Relaxed structures: Ga3P2As

One point defect at a time was put into Ga3P2As: Ga vacancy (next to 1 As and 3 P); Ga-on-As antisite. The perfect cell has 30 atoms. Its lattice was held, and the atoms relaxed.

A neutral Ga vacancy (next to 1 As and 3 P) in Ga3P2As (Imm2), 30-atom cell, relaxed in PBEsol (VASP):
29
Lattice="-5.8465 5.8424 -2.7524 -5.8465 -5.8424 -2.7524 -7.7954 0 5.5048" pbc="T T T"
Ga -11.682 0.05 -5.36
Ga -9.792 1.994 -2.84
Ga -9.712 -2.056 -2.723
Ga -5.844 -2.076 -2.721
As -13.653 0.233 -1.578
As -9.75 0.003 -1.386
As -5.843 0.001 -1.372
P -9.75 3.873 -1.381
P -5.83 3.875 -1.35
P -9.594 -3.902 -1.23
P -6 -3.9 -1.231
Ga -11.646 -3.846 -0.069
Ga -11.744 3.825 -0.079
Ga -15.525 -0.004 0.005
Ga -11.763 0.012 0.013
Ga -7.8 3.904 -0.017
Ga -7.796 -0.043 0.095
Ga -3.885 0.044 0.132
P -7.807 -2.081 1.276
P -15.57 -1.954 1.386
P -11.722 -1.962 1.368
P -15.6 1.952 1.351
P -11.695 1.952 1.371
P -7.792 1.972 1.376
Ga -9.712 -2.005 2.659
Ga -13.65 2.003 2.715
Ga -9.734 1.991 2.732
As -9.729 -0.017 4.142
As -5.86 0.002 4.123

A neutral Ga-on-As antisite in Ga3P2As (Imm2), 30-atom cell, spin-polarized, relaxed in PBEsol (VASP):
30
Lattice="-5.8465 5.8424 -2.7524 -5.8465 -5.8424 -2.7524 -7.7954 0 5.5048" pbc="T T T"
Ga -11.766 0 -5.358
Ga -9.727 -2.018 -2.777
Ga -9.727 2.018 -2.777
P -5.832 -3.866 -1.36
As -13.656 0 -1.378
As -9.738 0 -1.395
As -5.769 0 -1.377
P -5.832 3.866 -1.36
P -9.749 -3.882 -1.337
P -9.749 3.882 -1.337
Ga -11.728 -3.85 -0.039
Ga -7.783 -3.842 -0.032
Ga -7.772 0 0.047
Ga -11.728 3.85 -0.039
Ga -7.783 3.842 -0.032
Ga -15.625 0 0.074
Ga -11.694 0 0.073
Ga -3.816 0 0.144
P -7.798 -1.956 1.349
P -7.798 1.956 1.349
P -15.591 -1.968 1.365
P -11.698 -1.971 1.36
P -15.591 1.968 1.365
P -11.698 1.971 1.36
Ga -13.637 -1.996 2.708
Ga -9.746 -1.979 2.694
Ga -13.637 1.996 2.708
Ga -9.746 1.979 2.694
Ga -9.741 0 4.059
As -5.919 0 4.13
